Computed properties of Ag2In3 (P4/mbm)

The starting structure is a calculated one from the Open Quantum Materials Database.

Method
The geometry is from r2SCAN (VASP, 450 eV cutoff) under symmetry constraints. Values from PBEsol (Quantum ESPRESSO) and the machine-learned potential PET-OMat-S follow a separate relaxation.

Computing times, on virtual CPUs of a shared Intel Xeon server
Method | k-points | One run
r2SCAN (VASP) | 4×4×8 | not given
r2SCAN (GPAW) | 4×4×8 | 4.8 min on 8 CPUs
PBEsol (Quantum ESPRESSO) | 4×4×8 | not given
mBEEF (VASP) | 4×4×8 | not given
HSE06 (VASP) | 4×4×8 | not given
PET-OMat-S | n/a | under 1 s on 1 CPU
One run is the wall time to compute the 10-atom cell from scratch, at fixed geometry with those k-points, plus any analysis of its bands, orbitals and charges, which differs between methods. HSE06 (VASP) takes its exact exchange from every second k-point along each axis.

The density of states is a broadened average over interpolated bands, and can be 20% or more from the value at the Fermi level itself.

Structure
The crystal is tetragonal (P4/mbm). Its primitive cell in POSCAR format:
Ag2In3
1.0
7.5204 0 0
0 7.5204 0
0 0 4.029
Ag In
4 6
Direct
0.1337 0.6337 0
0.8663 0.3663 0
0.3663 0.1337 0
0.6337 0.8663 0
0 0 0
0.5 0.5 0
0.3349 0.8349 0.5
0.6651 0.1651 0.5
0.1651 0.3349 0.5
0.8349 0.6651 0.5

Properties
Method | Formation energy (eV/atom) | Volume per atom (Å³) | Density of states at E_F (states/eV per atom)
r2SCAN | 0.044 | 22.79 | 0.36
PBEsol | 0.028 | 21.94 | 0.38
PET-OMat-S | 0.017 | 23.77 | n/a

It has no band gap in r2SCAN. It has none in HSE06 either. With 5×5×10 k-points in place of 4×4×8, r2SCAN gives a density of states at E_F of 0.39 states/eV per atom.

Stability
At 0 K, PET-OMat-S finds almost no stiffness against one strain. In r2SCAN it is unstable against its elements.